Relaxed structures: Sc4PdIn3

The outermost plane of In on both faces of a (110) film of Sc4PdIn3 was replaced by Al, Ga or Tl. The film has 32 atoms in its cell. They relaxed, at the in-plane lattice that an earlier step gave it.

A (110) film of Sc4PdIn3, about 9 Å thick (on the ordered crystal's own axes), relaxed in PBEsol:
32
Lattice="15.2747 0 0 0 4.6485 0 0 0 19.9731" pbc="T T F"
In 3.65 0 6.461
In 7.637 0 6.519
In 11.625 0 6.461
Sc 1.598 2.324 6.461
Sc 5.66 2.324 6.461
Sc 9.615 2.324 6.461
Sc 13.677 2.324 6.461
Pd 0 0 6.776
Sc 1.605 0 8.833
Sc 13.669 0 8.833
Pd 0 2.324 8.78
In 3.615 2.324 8.756
In 7.637 2.324 8.788
In 11.659 2.324 8.756
Sc 5.603 0 8.875
Sc 9.671 0 8.875
Sc 1.605 2.324 11.14
Sc 5.603 2.324 11.098
Sc 9.671 2.324 11.098
Sc 13.669 2.324 11.14
Pd 0 0 11.193
In 3.615 0 11.218
In 7.637 0 11.185
In 11.659 0 11.218
Pd 0 2.324 13.198
Sc 1.598 0 13.512
Sc 5.66 0 13.512
Sc 9.615 0 13.512
Sc 13.677 0 13.512
In 3.65 2.324 13.512
In 7.637 2.324 13.454
In 11.625 2.324 13.512

A (110) film of Sc4PdIn3, about 9 Å thick (on the ordered crystal's own axes), relaxed in r2SCAN:
32
Lattice="15.2747 0 0 0 4.6485 0 0 0 19.9731" pbc="T T F"
In 3.656 0 6.391
In 11.619 0 6.391
Sc 1.612 2.324 6.404
Sc 5.664 2.324 6.363
Sc 9.611 2.324 6.363
Sc 13.663 2.324 6.404
In 7.637 0 6.453
Pd 0 0 6.736
In 3.627 2.324 8.73
In 11.647 2.324 8.73
Sc 1.612 0 8.811
Sc 13.663 0 8.811
Pd 0 2.324 8.785
In 7.637 2.324 8.756
Sc 5.611 0 8.854
Sc 9.664 0 8.854
Sc 5.611 2.324 11.119
Sc 9.664 2.324 11.119
Pd 0 0 11.188
In 3.627 0 11.243
In 7.637 0 11.217
In 11.647 0 11.243
Sc 1.612 2.324 11.162
Sc 13.663 2.324 11.162
Pd 0 2.324 13.237
In 7.637 2.324 13.52
Sc 1.612 0 13.569
Sc 5.664 0 13.61
Sc 9.611 0 13.61
Sc 13.663 0 13.569
In 3.656 2.324 13.582
In 11.619 2.324 13.582

A (110) film of Sc4PdIn3, about 9 Å thick (on the ordered crystal's own axes), with Al for the outermost In, relaxed in PBEsol:
32
Lattice="15.2747 0 0 0 4.6485 0 0 0 20.0507" pbc="T T F"
Sc 1.624 2.324 6.515
Sc 5.67 2.324 6.523
Sc 9.605 2.324 6.523
Sc 13.65 2.324 6.515
Al 3.672 0 6.672
Al 7.637 0 6.712
Al 11.602 0 6.672
Pd 0 0 6.821
Pd 0 2.324 8.815
In 3.625 2.324 8.773
In 7.637 2.324 8.801
In 11.65 2.324 8.773
Sc 1.615 0 8.87
Sc 5.613 0 8.914
Sc 9.661 0 8.914
Sc 13.659 0 8.87
Sc 5.613 2.324 11.137
Sc 9.661 2.324 11.137
Pd 0 0 11.235
In 7.637 0 11.25
Sc 1.615 2.324 11.181
Sc 13.659 2.324 11.181
In 3.625 0 11.278
In 11.65 0 11.278
Pd 0 2.324 13.229
Al 7.637 2.324 13.338
Al 3.672 2.324 13.379
Al 11.602 2.324 13.379
Sc 1.624 0 13.535
Sc 5.67 0 13.528
Sc 9.605 0 13.528
Sc 13.65 0 13.535

A (110) film of Sc4PdIn3, about 9 Å thick (on the ordered crystal's own axes), with Al for the outermost In, relaxed in r2SCAN:
32
Lattice="15.2747 0 0 0 4.6485 0 0 0 20.0507" pbc="T T F"
Sc 5.686 2.324 6.419
Sc 9.589 2.324 6.419
Sc 1.641 2.324 6.458
Sc 13.634 2.324 6.458
Al 3.687 0 6.62
Al 11.588 0 6.62
Al 7.637 0 6.654
Pd 0 0 6.783
In 3.642 2.324 8.736
In 11.633 2.324 8.736
Sc 1.622 0 8.849
Sc 13.652 0 8.849
Pd 0 2.324 8.822
In 7.637 2.324 8.764
Sc 5.626 0 8.898
Sc 9.649 0 8.898
Pd 0 0 11.229
Sc 1.622 2.324 11.202
Sc 5.626 2.324 11.153
Sc 9.649 2.324 11.153
Sc 13.652 2.324 11.202
In 3.642 0 11.314
In 7.637 0 11.287
In 11.633 0 11.314
Pd 0 2.324 13.268
Al 3.687 2.324 13.43
Al 7.637 2.324 13.396
Al 11.588 2.324 13.43
Sc 1.641 0 13.593
Sc 5.686 0 13.632
Sc 9.589 0 13.632
Sc 13.634 0 13.593

A (110) film of Sc4PdIn3, about 9 Å thick (on the ordered crystal's own axes), with Ga for the outermost In, relaxed in PBEsol:
32
Lattice="15.2747 0 0 0 4.6485 0 0 0 20.0507" pbc="T T F"
Sc 1.65 2.324 6.527
Sc 13.624 2.324 6.527
Sc 5.662 2.324 6.571
Sc 9.613 2.324 6.571
Ga 3.669 0 6.713
Ga 7.637 0 6.744
Ga 11.606 0 6.713
Pd 0 0 6.816
Pd 0 2.324 8.786
In 3.623 2.324 8.82
In 7.637 2.324 8.84
In 11.652 2.324 8.82
Sc 1.613 0 8.858
Sc 5.614 0 8.883
Sc 9.661 0 8.883
Sc 13.662 0 8.858
In 3.623 0 11.231
In 7.637 0 11.211
In 11.652 0 11.231
Sc 1.613 2.324 11.193
Sc 5.614 2.324 11.167
Sc 9.661 2.324 11.167
Sc 13.662 2.324 11.193
Pd 0 0 11.264
Pd 0 2.324 13.235
Ga 3.669 2.324 13.338
Ga 7.637 2.324 13.307
Ga 11.606 2.324 13.338
Sc 1.65 0 13.524
Sc 5.662 0 13.48
Sc 9.613 0 13.48
Sc 13.624 0 13.524

A (110) film of Sc4PdIn3, about 9 Å thick (on the ordered crystal's own axes), with Ga for the outermost In, relaxed in r2SCAN:
32
Lattice="15.2747 0 0 0 4.6485 0 0 0 20.0507" pbc="T T F"
Sc 1.671 2.324 6.472
Sc 5.685 2.324 6.469
Sc 9.59 2.324 6.469
Sc 13.604 2.324 6.472
Ga 3.684 0 6.654
Ga 7.637 0 6.668
Ga 11.591 0 6.654
Pd 0 0 6.778
Sc 1.621 0 8.837
Sc 13.653 0 8.837
Pd 0 2.324 8.796
In 3.641 2.324 8.794
In 7.637 2.324 8.817
In 11.634 2.324 8.794
Sc 5.626 0 8.863
Sc 9.648 0 8.863
In 7.637 0 11.234
Sc 1.621 2.324 11.214
Sc 5.626 2.324 11.188
Sc 9.648 2.324 11.188
Sc 13.653 2.324 11.214
Pd 0 0 11.254
In 3.641 0 11.256
In 11.634 0 11.256
Pd 0 2.324 13.272
Ga 3.684 2.324 13.397
Ga 7.637 2.324 13.383
Ga 11.591 2.324 13.397
Sc 1.671 0 13.579
Sc 5.685 0 13.581
Sc 9.59 0 13.581
Sc 13.604 0 13.579

A (110) film of Sc4PdIn3, about 9 Å thick (on the ordered crystal's own axes), with Tl for the outermost In, relaxed in PBEsol:
32
Lattice="15.2747 0 0 0 4.6485 0 0 0 20.0507" pbc="T T F"
Tl 3.651 0 6.433
Tl 11.624 0 6.433
Tl 7.637 0 6.499
Sc 1.6 2.324 6.503
Sc 5.664 2.324 6.511
Sc 9.611 2.324 6.511
Sc 13.674 2.324 6.503
Pd 0 0 6.817
Pd 0 2.324 8.818
In 3.616 2.324 8.809
In 7.637 2.324 8.848
In 11.659 2.324 8.809
Sc 1.606 0 8.868
Sc 5.602 0 8.906
Sc 9.672 0 8.906
Sc 13.669 0 8.868
Sc 5.602 2.324 11.145
Sc 9.672 2.324 11.145
Pd 0 0 11.233
In 3.616 0 11.242
In 7.637 0 11.203
In 11.659 0 11.242
Sc 1.606 2.324 11.182
Sc 13.669 2.324 11.182
Pd 0 2.324 13.234
Sc 1.6 0 13.548
Sc 5.664 0 13.539
Sc 9.611 0 13.539
Sc 13.674 0 13.548
Tl 3.651 2.324 13.618
Tl 7.637 2.324 13.551
Tl 11.624 2.324 13.618

A (110) film of Sc4PdIn3, about 9 Å thick (on the ordered crystal's own axes), with Tl for the outermost In, relaxed in r2SCAN:
32
Lattice="15.2747 0 0 0 4.6485 0 0 0 20.0507" pbc="T T F"
Tl 3.656 0 6.352
Tl 7.637 0 6.429
Tl 11.619 0 6.352
Sc 1.619 2.324 6.446
Sc 5.665 2.324 6.423
Sc 9.61 2.324 6.423
Sc 13.656 2.324 6.446
Pd 0 0 6.777
Sc 1.612 0 8.845
Sc 13.662 0 8.845
Pd 0 2.324 8.822
In 3.626 2.324 8.789
In 7.637 2.324 8.822
In 11.649 2.324 8.789
Sc 5.607 0 8.881
Sc 9.667 0 8.881
Pd 0 0 11.228
In 7.637 0 11.228
Sc 1.612 2.324 11.206
Sc 5.607 2.324 11.17
Sc 9.667 2.324 11.17
Sc 13.662 2.324 11.206
In 3.626 0 11.261
In 11.649 0 11.261
Pd 0 2.324 13.274
Sc 1.619 0 13.605
Sc 5.665 0 13.628
Sc 9.61 0 13.628
Sc 13.656 0 13.605
Tl 7.637 2.324 13.622
Tl 3.656 2.324 13.699
Tl 11.619 2.324 13.699
